Relaxed structures: HfO2

In HfO2, one Hf atom in 8 was replaced by Na, Mo or Ag. All runs used one cell of 24 atoms, in which the atoms and the lattice relaxed.

HfO2 (Pnma), relaxed in r2SCAN+D3(BJ):
{"group": "Pnma", "cell": {"a": 5.53, "b": 3.305, "c": 6.451}, "sites": [["Hf", "4c", 0.2474, 0.25, 0.8901], ["O", "4c", 0.0233, 0.75, 0.6603], ["O", "4c", 0.1401, 0.75, 0.0751]]}

HfO2 (Pnma), relaxed in HSEsol:
{"group": "Pnma", "cell": {"a": 5.502, "b": 3.281, "c": 6.416}, "sites": [["Hf", "4c", 0.247, 0.25, 0.8893], ["O", "4c", 0.0237, 0.75, 0.6608], ["O", "4c", 0.1402, 0.75, 0.0746]]}

Na substituting for Hf in HfO2 (Pnma), 1 in 8, spin-polarized, relaxed in r2SCAN:
24
Lattice="-5.5698 -3.3342 -0.0587 5.5698 -3.3342 0.0587 0.0693 -3.3342 6.5474" pbc="T T T"
O 0.744 -4.111 0.533
O 0.744 -0.89 0.533
Hf -1.394 -4.202 0.663
Hf 4.176 -4.134 0.721
O 2.664 -2.501 1.02
O -3.008 -2.501 1.115
O 0.017 -2.501 2.136
O -0.079 -5.835 2.223
Hf -4.08 -4.155 2.461
Hf 1.49 -4.181 2.52
O -1.983 -4.238 2.702
O 3.587 -4.098 2.76
O -3.635 -5.835 3.74
O 1.978 -5.835 3.779
Hf -1.423 -5.835 3.954
Na 4.216 -5.835 4.064
O 0.326 -7.223 4.338
O 0.326 -4.446 4.338
O -2.67 -7.42 5.534
O 2.9 -7.584 5.593
Hf -4.098 -5.835 5.85
Hf 1.439 -5.835 5.834
O -0.63 -9.169 6.067
O -0.776 -5.835 6.091

Na substituting for Hf in HfO2 (Pnma), 1 in 8, spin-polarized, relaxed in PBEsol:
24
Lattice="-5.5458 -3.2867 0.0093 5.5458 -3.2867 -0.0093 -0.0107 -3.2867 6.5333" pbc="T T T"
O 0.753 -4.057 0.502
O 0.753 -0.873 0.502
Hf -1.379 -4.113 0.724
Hf 4.166 -4.104 0.715
O 2.638 -2.465 1.033
O -2.995 -2.465 1.112
O -0.116 -2.465 2.078
O -0.128 -5.752 2.222
Hf -4.121 -4.101 2.521
Hf 1.425 -4.116 2.512
O -2.013 -4.186 2.734
O 3.533 -4.031 2.724
O 2.016 -5.752 3.67
O -3.632 -5.752 3.754
Hf -1.426 -5.752 4.019
Na 4.225 -5.752 4.02
O 0.273 -7.182 4.356
O 0.273 -4.322 4.356
O 2.809 -7.472 5.55
O -2.736 -7.318 5.559
Hf 1.371 -5.752 5.714
Hf -4.216 -5.752 5.823
O -0.759 -9.038 6.132
O -0.844 -5.752 6.064

Na substituting for Hf in HfO2 (Pnma), 1 in 8, spin-polarized, relaxed in r2SCAN+D3(BJ):
24
Lattice="-5.5524 -3.3181 -0.0541 5.5524 -3.3181 0.0541 0.0638 -3.3181 6.5325" pbc="T T T"
O 0.745 -4.095 0.527
O 0.745 -0.882 0.527
Hf -1.387 -4.178 0.672
Hf 4.166 -4.118 0.726
O 2.649 -2.489 1.031
O -2.995 -2.489 1.111
O -0.008 -2.489 2.116
O -0.086 -5.807 2.214
Hf 1.483 -4.159 2.509
Hf -4.07 -4.137 2.455
O -1.976 -4.209 2.706
O 3.576 -4.086 2.76
O -3.626 -5.807 3.726
O 1.972 -5.807 3.764
Hf -1.421 -5.807 3.957
Na 4.204 -5.807 4.06
O 0.324 -7.197 4.331
O 0.324 -4.416 4.331
O -2.663 -7.386 5.521
O 2.89 -7.545 5.575
Hf -4.098 -5.807 5.828
Hf 1.437 -5.807 5.815
O -0.641 -9.125 6.056
O -0.775 -5.807 6.075

Na substituting for Hf in HfO2 (Pnma), 1 in 8, spin-polarized, relaxed in HSEsol:
24
Lattice="-5.5312 -3.3098 -0.0649 5.5312 -3.3098 0.0649 0.0766 -3.3098 6.5059" pbc="T T T"
O 0.747 -4.083 0.528
O 0.747 -0.881 0.528
Hf -1.37 -4.18 0.66
Hf 4.161 -4.095 0.725
O 2.642 -2.482 1.037
O -2.983 -2.482 1.12
O 0.01 -2.482 2.105
O -0.081 -5.792 2.185
Hf -4.03 -4.118 2.422
Hf 1.501 -4.157 2.487
O -1.961 -4.195 2.689
O 3.57 -4.079 2.754
O -3.616 -5.792 3.704
O 1.893 -5.792 3.781
Hf -1.42 -5.792 3.905
Na 4.131 -5.792 4.061
O 0.346 -7.154 4.302
O 0.346 -4.43 4.302
O -2.639 -7.369 5.499
O 2.892 -7.525 5.564
Hf -4.049 -5.792 5.815
Hf 1.445 -5.792 5.829
O -0.609 -9.102 6.011
O -0.754 -5.792 6.055

Mo substituting for Hf in HfO2 (Pnma), 1 in 8, spin-polarized, relaxed in r2SCAN:
24
Lattice="-5.5205 -3.3209 0.0715 5.5205 -3.3209 -0.0715 -0.0836 -3.3209 6.5062" pbc="T T T"
O 0.7 -4.168 0.516
O 0.7 -0.813 0.516
Hf 4.1 -4.161 0.611
Hf -1.42 -4.141 0.682
O 2.634 -2.491 1.02
O -2.934 -2.491 1.155
O -0.13 -2.491 2.186
O -0.1 -5.812 2.288
Hf 1.4 -4.192 2.523
Hf -4.12 -4.11 2.595
O 3.543 -4.163 2.709
O -1.978 -4.139 2.78
O -3.549 -5.812 3.738
Mo 4.261 -5.812 3.73
O 2.071 -5.812 3.796
Hf -1.44 -5.812 3.968
O 0.115 -7.5 4.288
O 0.115 -4.123 4.288
O 2.669 -7.578 5.538
O -2.851 -7.366 5.609
Hf -4.289 -5.812 5.83
Hf 1.336 -5.812 5.794
O 4.534 -5.812 5.858
O -0.85 -5.812 5.985

Mo substituting for Hf in HfO2 (Pnma), 1 in 8, spin-polarized, relaxed in PBEsol:
24
Lattice="-5.506 -3.2948 0.0719 5.506 -3.2948 -0.0719 -0.0841 -3.2948 6.488" pbc="T T T"
O 0.7 -4.137 0.505
O 0.7 -0.805 0.505
Hf 4.093 -4.128 0.622
Hf -1.413 -4.11 0.694
O 2.618 -2.471 1.029
O -2.935 -2.471 1.161
O -0.131 -2.471 2.179
O -0.111 -5.766 2.272
Hf 1.402 -4.16 2.501
Hf -4.104 -4.077 2.572
O 3.539 -4.136 2.708
O -1.967 -4.101 2.78
O -3.545 -5.766 3.723
Mo 4.252 -5.766 3.729
O 2.074 -5.766 3.782
Hf -1.444 -5.766 3.977
O 0.119 -7.435 4.278
O 0.119 -4.097 4.278
O 2.667 -7.525 5.52
O -2.839 -7.302 5.592
Hf -4.288 -5.766 5.797
Hf 1.329 -5.766 5.765
O 4.51 -5.766 5.834
O -0.846 -5.766 5.981

Mo substituting for Hf in HfO2 (Pnma), 1 in 8, spin-polarized, relaxed in r2SCAN+D3(BJ):
24
Lattice="-5.5095 -3.3087 0.069 5.5095 -3.3087 -0.069 -0.0808 -3.3087 6.4842" pbc="T T T"
O 0.704 -4.154 0.508
O 0.704 -0.809 0.508
Hf 4.098 -4.144 0.618
Hf -1.412 -4.127 0.687
O 2.625 -2.482 1.021
O -2.932 -2.482 1.156
O -0.135 -2.482 2.172
O -0.111 -5.79 2.27
Hf 1.399 -4.178 2.51
Hf -4.11 -4.094 2.579
O 3.536 -4.147 2.707
O -1.974 -4.124 2.776
O -3.549 -5.79 3.72
Mo 4.252 -5.79 3.724
O 2.067 -5.79 3.782
Hf -1.444 -5.79 3.968
O 0.117 -7.467 4.277
O 0.117 -4.114 4.277
O 2.678 -7.557 5.513
O -2.831 -7.333 5.582
Hf -4.278 -5.79 5.803
Hf 1.334 -5.79 5.77
O 4.526 -5.79 5.842
O -0.842 -5.79 5.975

Mo substituting for Hf in HfO2 (Pnma), 1 in 8, spin-polarized, relaxed in HSE06:
24
Lattice="-5.5093 -3.3221 0.0718 5.5093 -3.3221 -0.0718 -0.0838 -3.3221 6.5046" pbc="T T T"
O 0.695 -4.17 0.521
O 0.695 -0.813 0.521
Hf 4.086 -4.165 0.603
Hf -1.423 -4.14 0.674
O 2.636 -2.492 1.02
O -2.922 -2.492 1.15
O -0.127 -2.492 2.191
O -0.088 -5.814 2.298
Hf 1.395 -4.194 2.531
Hf -4.114 -4.112 2.603
O 3.538 -4.169 2.705
O -1.971 -4.136 2.777
O -3.535 -5.814 3.738
Mo 4.255 -5.814 3.72
O 2.075 -5.814 3.799
Hf -1.43 -5.814 3.956
O 0.107 -7.518 4.284
O 0.107 -4.11 4.284
O 2.653 -7.578 5.54
O -2.856 -7.371 5.612
Hf -4.284 -5.814 5.832
Hf 1.34 -5.814 5.8
O 4.519 -5.814 5.849
O -0.847 -5.814 5.974

Mo substituting for Hf in HfO2 (Pnma), 1 in 8, spin-polarized, relaxed in HSEsol:
24
Lattice="-5.4767 -3.286 0.0668 5.4767 -3.286 -0.0668 -0.0781 -3.286 6.4443" pbc="T T T"
O 0.703 -4.126 0.501
O 0.703 -0.803 0.501
Hf 4.077 -4.117 0.62
Hf -1.4 -4.098 0.687
O 2.608 -2.465 1.021
O -2.917 -2.465 1.153
O -0.14 -2.465 2.154
O -0.112 -5.751 2.255
Hf 1.394 -4.15 2.491
Hf -4.083 -4.065 2.558
O 3.517 -4.123 2.697
O -1.96 -4.092 2.764
O -3.53 -5.751 3.692
Mo 4.229 -5.751 3.699
O 2.064 -5.751 3.761
Hf -1.44 -5.751 3.951
O 0.113 -7.424 4.249
O 0.113 -4.077 4.249
O 2.668 -7.512 5.477
O -2.809 -7.275 5.544
Hf 1.333 -5.751 5.733
Hf -4.256 -5.751 5.761
O 4.493 -5.751 5.803
O -0.828 -5.751 5.941

Ag substituting for Hf in HfO2 (Pnma), 1 in 8, spin-polarized, relaxed in r2SCAN:
24
Lattice="-5.6108 -3.3283 0.0623 5.6108 -3.3283 -0.0623 -0.0733 -3.3283 6.461" pbc="T T T"
O 0.743 -4.139 0.508
O 0.743 -0.854 0.508
Hf -1.404 -4.16 0.721
Hf 4.207 -4.161 0.659
O 2.697 -2.496 1.015
O -3.027 -2.496 1.176
O -0.25 -2.496 2.037
O -0.22 -5.825 2.149
Hf 1.458 -4.225 2.494
Hf -4.153 -4.096 2.556
O 3.563 -4.147 2.735
O -2.047 -4.174 2.797
O -3.687 -5.825 3.696
O 1.885 -5.825 3.72
Ag 4.558 -5.825 3.776
Hf -1.508 -5.825 3.953
O 0.166 -7.411 4.239
O 0.166 -4.238 4.239
O 2.757 -7.599 5.505
O -2.854 -7.379 5.567
Hf 1.38 -5.825 5.742
Hf -4.29 -5.825 5.83
O -0.903 -9.153 5.951
O -0.862 -5.825 5.959

Ag substituting for Hf in HfO2 (Pnma), 1 in 8, spin-polarized, relaxed in PBEsol:
24
Lattice="-5.5902 -3.304 0.0604 5.5902 -3.304 -0.0604 -0.0711 -3.304 6.451" pbc="T T T"
O 0.742 -4.111 0.496
O 0.742 -0.845 0.496
Hf -1.397 -4.129 0.733
Hf 4.193 -4.131 0.673
O 2.673 -2.478 1.029
O -3.011 -2.478 1.173
O -0.244 -2.478 2.034
O -0.225 -5.782 2.133
Hf 1.45 -4.188 2.475
Hf -4.14 -4.072 2.536
O 3.553 -4.118 2.74
O -2.037 -4.142 2.8
O -3.681 -5.782 3.694
O 1.89 -5.782 3.7
Ag 4.549 -5.782 3.783
Hf -1.511 -5.782 3.974
O 0.175 -7.331 4.236
O 0.175 -4.233 4.236
O 2.757 -7.546 5.492
O -2.833 -7.322 5.552
Hf 1.368 -5.782 5.714
Hf -4.281 -5.782 5.809
O -0.906 -9.086 5.939
O -0.855 -5.782 5.966

Ag substituting for Hf in HfO2 (Pnma), 1 in 8, spin-polarized, relaxed in r2SCAN+D3(BJ):
24
Lattice="-5.5941 -3.317 0.0568 5.5941 -3.317 -0.0568 -0.067 -3.317 6.4469" pbc="T T T"
O 0.744 -4.127 0.502
O 0.744 -0.849 0.502
Hf -1.398 -4.146 0.721
Hf 4.196 -4.147 0.664
O 2.683 -2.488 1.02
O -3.014 -2.488 1.17
O -0.244 -2.488 2.032
O -0.217 -5.805 2.143
Hf 1.454 -4.209 2.486
Hf -4.14 -4.083 2.543
O 3.556 -4.133 2.735
O -2.038 -4.159 2.792
O -3.677 -5.805 3.685
O 1.887 -5.805 3.711
Ag 4.544 -5.805 3.773
Hf -1.506 -5.805 3.956
O 0.169 -7.383 4.234
O 0.169 -4.226 4.234
O 2.762 -7.576 5.487
O -2.832 -7.35 5.544
Hf 1.381 -5.805 5.726
Hf -4.277 -5.805 5.807
O -0.9 -9.122 5.939
O -0.849 -5.805 5.953

Ag substituting for Hf in HfO2 (Pnma), 1 in 8, spin-polarized, relaxed in HSE06:
24
Lattice="-5.6189 -3.3368 0.0589 5.6189 -3.3368 -0.0589 -0.0698 -3.3368 6.4385" pbc="T T T"
O 0.742 -4.149 0.513
O 0.742 -0.856 0.513
Hf -1.403 -4.175 0.711
Hf 4.215 -4.167 0.652
O 2.717 -2.503 1.013
O -3.041 -2.503 1.182
O -0.255 -2.503 2.033
O -0.229 -5.839 2.142
Hf 1.475 -4.244 2.492
Hf -4.144 -4.098 2.551
O 3.575 -4.175 2.732
O -2.044 -4.167 2.791
O -3.672 -5.839 3.671
O 1.841 -5.839 3.73
Ag 4.584 -5.839 3.752
Hf -1.51 -5.839 3.911
O 0.159 -7.482 4.211
O 0.159 -4.197 4.211
O 2.756 -7.621 5.498
O -2.863 -7.395 5.556
Hf -4.29 -5.839 5.812
Hf 1.404 -5.839 5.755
O -0.904 -9.176 5.911
O -0.849 -5.839 5.919

Ag substituting for Hf in HfO2 (Pnma), 1 in 8, spin-polarized, relaxed in HSEsol:
24
Lattice="-5.5741 -3.3 0.0567 5.5741 -3.3 -0.0567 -0.0672 -3.3 6.3885" pbc="T T T"
O 0.737 -4.111 0.499
O 0.737 -0.84 0.499
Hf -1.392 -4.128 0.715
Hf 4.182 -4.122 0.658
O 2.68 -2.475 1.02
O -3.007 -2.475 1.167
O -0.25 -2.475 2.022
O -0.232 -5.775 2.121
Hf 1.462 -4.195 2.464
Hf -4.112 -4.055 2.52
O 3.553 -4.136 2.726
O -2.021 -4.114 2.782
O -3.646 -5.775 3.64
O 1.841 -5.775 3.69
Ag 4.548 -5.775 3.723
Hf -1.506 -5.775 3.911
O 0.161 -7.398 4.19
O 0.161 -4.153 4.19
O 2.748 -7.545 5.442
O -2.826 -7.305 5.499
Hf -4.267 -5.775 5.747
Hf 1.389 -5.775 5.693
O -0.916 -9.075 5.855
O -0.832 -5.775 5.889
